Relaxed structures: Cu2O

In Cu2O, a fraction x of the Cu atoms was replaced by Ag. Every composition used one cell of 12 atoms with 8 of these sites, and the atoms and the lattice relaxed.

Cu2O (Cmcm), relaxed in BEEF-vdW (VASP):
{"group": "Cmcm", "cell": {"a": 3.765, "b": 7.504, "c": 6.146}, "sites": [["Cu", "4a", 0, 0, 0], ["Cu", "4c", 0, 0.3135, 0.75], ["O", "4c", 0, 0.148, 0.25]]}

Cu2O (Cmcm), relaxed in HSEsol (our DFT code):
{"group": "Cmcm", "cell": {"a": 3.664, "b": 7.354, "c": 5.866}, "sites": [["Cu", "4a", 0, 0, 0], ["Cu", "4c", 0, 0.3191, 0.75], ["O", "4c", 0, 0.1506, 0.25]]}

Cu7AgO4 (C2/m), relaxed in r2SCAN (our DFT code):
{"group": "C2/m", "cell": {"a": 14.185, "b": 3.668, "c": 7.199, "beta": 118.94}, "sites": [["Ag", "2a", 0, 0, 0], ["Cu", "2d", 0, 0.5, 0.5], ["Cu", "4i", 0.1252, 0, 0.8079], ["Cu", "4i", 0.134, 0.5, 0.3223], ["Cu", "4i", 0.2425, 0.5, 0.7442], ["O", "4i", 0.1189, 0.5, 0.7727], ["O", "4i", 0.1424, 0, 0.3085]]}

Cu7AgO4 (C2/m), relaxed in PBEsol (our DFT code):
{"group": "C2/m", "cell": {"a": 13.909, "b": 3.657, "c": 7.252, "beta": 120.06}, "sites": [["Ag", "2a", 0, 0, 0], ["Cu", "2d", 0, 0.5, 0.5], ["Cu", "4i", 0.1278, 0, 0.8157], ["Cu", "4i", 0.1311, 0.5, 0.3255], ["Cu", "4i", 0.2446, 0.5, 0.7451], ["O", "4i", 0.1204, 0.5, 0.7768], ["O", "4i", 0.1411, 0, 0.3143]]}

Cu7AgO4 (C2/m), relaxed in HSEsol (our DFT code):
{"group": "C2/m", "cell": {"a": 14.196, "b": 3.644, "c": 7.369, "beta": 119.61}, "sites": [["Ag", "2a", 0, 0, 0], ["Cu", "2d", 0, 0.5, 0.5], ["Cu", "4i", 0.1211, 0, 0.7964], ["Cu", "4i", 0.1363, 0.5, 0.3152], ["Cu", "4i", 0.241, 0.5, 0.7414], ["O", "4i", 0.1183, 0.5, 0.7668], ["O", "4i", 0.141, 0, 0.2975]]}

Cu7AgO4 (C2/m), relaxed in HSE06 (our DFT code):
{"group": "C2/m", "cell": {"a": 14.548, "b": 3.68, "c": 7.684, "beta": 119.83}, "sites": [["Ag", "2a", 0, 0, 0], ["Cu", "2d", 0, 0.5, 0.5], ["Cu", "4i", 0.1182, 0, 0.787], ["Cu", "4i", 0.138, 0.5, 0.3078], ["Cu", "4i", 0.2389, 0.5, 0.7384], ["O", "4i", 0.1167, 0.5, 0.7591], ["O", "4i", 0.1416, 0, 0.2885]]}

CuAgO (Cmcm), relaxed in r2SCAN (our DFT code):
{"group": "Cmcm", "cell": {"a": 4.699, "b": 5.849, "c": 5.98}, "sites": [["Ag", "4c", 0, 0.4094, 0.75], ["Cu", "4a", 0, 0, 0], ["O", "4c", 0, 0.176, 0.25]]}

CuAgO (Cmcm), relaxed in BEEF-vdW (VASP):
{"group": "Cmcm", "cell": {"a": 4.801, "b": 5.979, "c": 6.241}, "sites": [["Ag", "4c", 0, 0.4165, 0.75], ["Cu", "4a", 0, 0, 0], ["O", "4c", 0, 0.1679, 0.25]]}

CuAgO (Cmcm), relaxed in r2SCAN+D4 (our DFT code):
{"group": "Cmcm", "cell": {"a": 4.696, "b": 5.841, "c": 5.876}, "sites": [["Ag", "4c", 0, 0.4067, 0.75], ["Cu", "4a", 0, 0, 0], ["O", "4c", 0, 0.1822, 0.25]]}

CuAgO (Cmcm), relaxed in HSEsol (our DFT code):
{"group": "Cmcm", "cell": {"a": 4.571, "b": 5.809, "c": 6.129}, "sites": [["Ag", "4c", 0, 0.4194, 0.75], ["Cu", "4a", 0, 0, 0], ["O", "4c", 0, 0.1628, 0.25]]}

CuAgO (Cmcm), relaxed in HSE06 (our DFT code):
{"group": "Cmcm", "cell": {"a": 4.618, "b": 5.942, "c": 6.316}, "sites": [["Ag", "4c", 0, 0.4268, 0.75], ["Cu", "4a", 0, 0, 0], ["O", "4c", 0, 0.1505, 0.25]]}

CuAg3O2 (C2/m), relaxed in r2SCAN (our DFT code):
{"group": "C2/m", "cell": {"a": 5.774, "b": 4.598, "c": 6.685, "beta": 94.09}, "sites": [["Ag", "2a", 0, 0, 0], ["Ag", "4i", 0.0938, 0.5, 0.7145], ["Cu", "2c", 0, 0, 0.5], ["O", "4i", 0.1757, 0, 0.737]]}

CuAg3O2 (C2/m), relaxed in PBEsol (our DFT code):
{"group": "C2/m", "cell": {"a": 5.77, "b": 4.558, "c": 6.533, "beta": 93.73}, "sites": [["Ag", "2a", 0, 0, 0], ["Ag", "4i", 0.0966, 0.5, 0.716], ["Cu", "2c", 0, 0, 0.5], ["O", "4i", 0.1836, 0, 0.7374]]}

CuAg3O2 (C2/m), relaxed in HSEsol (our DFT code):
{"group": "C2/m", "cell": {"a": 5.732, "b": 4.502, "c": 6.762, "beta": 93.55}, "sites": [["Ag", "2a", 0, 0, 0], ["Ag", "4i", 0.0851, 0.5, 0.7183], ["Cu", "2c", 0, 0, 0.5], ["O", "4i", 0.1628, 0, 0.7371]]}

CuAg3O2 (C2/m), relaxed in HSE06 (our DFT code):
{"group": "C2/m", "cell": {"a": 5.868, "b": 4.554, "c": 6.932, "beta": 93.66}, "sites": [["Ag", "2a", 0, 0, 0], ["Ag", "4i", 0.0786, 0.5, 0.7183], ["Cu", "2c", 0, 0, 0.5], ["O", "4i", 0.1523, 0, 0.7369]]}

Ag2O (Cmcm), relaxed in r2SCAN (our DFT code):
{"group": "Cmcm", "cell": {"a": 4.433, "b": 5.722, "c": 7.449}, "sites": [["Ag", "4a", 0, 0, 0], ["Ag", "4c", 0, 0.3987, 0.75], ["O", "4c", 0, 0.1738, 0.25]]}

Ag2O (Cmcm), relaxed in PBEsol (our DFT code):
{"group": "Cmcm", "cell": {"a": 4.404, "b": 5.705, "c": 7.276}, "sites": [["Ag", "4a", 0, 0, 0], ["Ag", "4c", 0, 0.3964, 0.75], ["O", "4c", 0, 0.1815, 0.25]]}

Ag2O (Cmcm), relaxed in r2SCAN+D4 (our DFT code):
{"group": "Cmcm", "cell": {"a": 4.424, "b": 5.697, "c": 7.367}, "sites": [["Ag", "4a", 0, 0, 0], ["Ag", "4c", 0, 0.3963, 0.75], ["O", "4c", 0, 0.1793, 0.25]]}

Ag2O (Cmcm), relaxed in HSEsol (our DFT code):
{"group": "Cmcm", "cell": {"a": 4.356, "b": 5.66, "c": 7.523}, "sites": [["Ag", "4a", 0, 0, 0], ["Ag", "4c", 0, 0.4073, 0.75], ["O", "4c", 0, 0.1565, 0.25]]}

Ag2O (Cmcm), relaxed in HSE06 (our DFT code):
{"group": "Cmcm", "cell": {"a": 4.406, "b": 5.811, "c": 7.685}, "sites": [["Ag", "4a", 0, 0, 0], ["Ag", "4c", 0, 0.413, 0.75], ["O", "4c", 0, 0.1466, 0.25]]}
